Relaxed structures: Cs2AgBiBr6

A uniaxial stress strained Cs2AgBiBr6 along [111]. Positive strain is tensile. The atoms and the rest of the lattice relaxed, so that the only stress is the imposed one.

Cs2AgBiBr6 (Fm-3m), -0.75% uniaxial strain along [111], relaxed in PBEsol (VASP):
{"group": "R-3m", "cell": {"a": 7.933, "c": 19.234}, "sites": [["Ag", "3b", 0, 0, 0.5], ["Bi", "3a", 0, 0, 0], ["Br", "18h", 0.005, 0.5025, 0.2485], ["Cs", "6c", 0, 0, 0.2504]]}

Cs2AgBiBr6 (Fm-3m), -1.5% uniaxial strain along [111], relaxed in PBEsol (VASP):
{"group": "R-3m", "cell": {"a": 7.956, "c": 19.089}, "sites": [["Ag", "3b", 0, 0, 0.5], ["Bi", "3a", 0, 0, 0], ["Br", "18h", 0.0047, 0.5024, 0.2483], ["Cs", "6c", 0, 0, 0.2507]]}

Cs2AgBiBr6 (Fm-3m), -2.25% uniaxial strain along [111], relaxed in PBEsol (VASP):
{"group": "R-3m", "cell": {"a": 7.979, "c": 18.944}, "sites": [["Ag", "3b", 0, 0, 0.5], ["Bi", "3a", 0, 0, 0], ["Br", "18h", 0.0044, 0.5022, 0.2481], ["Cs", "6c", 0, 0, 0.2511]]}

Cs2AgBiBr6 (Fm-3m), -2.25% uniaxial strain along [111], other dimensions held, relaxed in PBEsol (VASP):
{"group": "R-3m", "cell": {"a": 7.912, "c": 18.944}, "sites": [["Ag", "3b", 0, 0, 0.5], ["Bi", "3a", 0, 0, 0], ["Br", "18h", 0.0052, 0.5026, 0.2481], ["Cs", "6c", 0, 0, 0.2508]]}
